Hexagonal ZnReN2 from first principles

ZnReN2 was built from BeMnN2 (P63/mmc; itself made from MgMoN2 by substitution) by replacing Mn by Re, then replacing Be by Zn.

Method
Structure relaxed by r2SCAN in the program VASP. Relaxed separately: PBEsol (VASP) and the machine-learned potential PET-MAD-S 1.6.

Computing times, on virtual CPUs of a shared Intel Xeon server
Method | k-points | One run
r2SCAN (VASP) | 16×16×4 | not given
r2SCAN (GPAW) | 16×16×4 | 4.4 min on 8 CPUs
PBEsol (VASP) | 16×16×4 | not given
r2SCAN+rVV10 (VASP) | 16×16×4 | not given
PET-MAD-S 1.6 | n/a | under 1 s on 1 CPU
One run is the wall time to compute the 8-atom cell from scratch, at fixed geometry with those k-points, plus any analysis of its bands, orbitals and charges, which differs between methods.

A machine-learned potential finds that this structure, once disturbed, distorts and gains at least 110 meV per atom. Relaxed with r2SCAN (GPAW) in place of r2SCAN (VASP), this cell has proportions that differ by 3%, so its geometry is uncertain. The density of states is a broadened average over interpolated bands, and can be 20% or more from the value at the Fermi level itself.

Structure
data_ZnReN2
_symmetry_space_group_name_H-M 'P63/mmc'
_symmetry_Int_Tables_number 194
_cell_length_a 2.814
_cell_length_b 2.814
_cell_length_c 12.305
_cell_angle_alpha 90
_cell_angle_beta 90
_cell_angle_gamma 120
loop_
_atom_site_label
_atom_site_fract_x
_atom_site_fract_y
_atom_site_fract_z
Zn1 0 0 0
N1 0.3333 0.6667 0.1446
Re1 0.6667 0.3333 0.25

Stability
At 0 K, PET-MAD-S 1.6 finds no imaginary vibration in a supercell of 32 atoms. In r2SCAN it is unstable against its elements.

Properties
Formation energy (eV/atom): r2SCAN gives 0.090, PBEsol gives 0.042, PET-MAD-S 1.6 gives −0.005
Volume per atom (Å³): r2SCAN gives 10.55, PBEsol gives 10.51, PET-MAD-S 1.6 gives 9.71
Bulk modulus (GPa): PET-MAD-S 1.6 gives 260
Density of states at E_F (states/eV per atom): r2SCAN gives 0.26, PBEsol gives 0.25

It has no band gap in r2SCAN.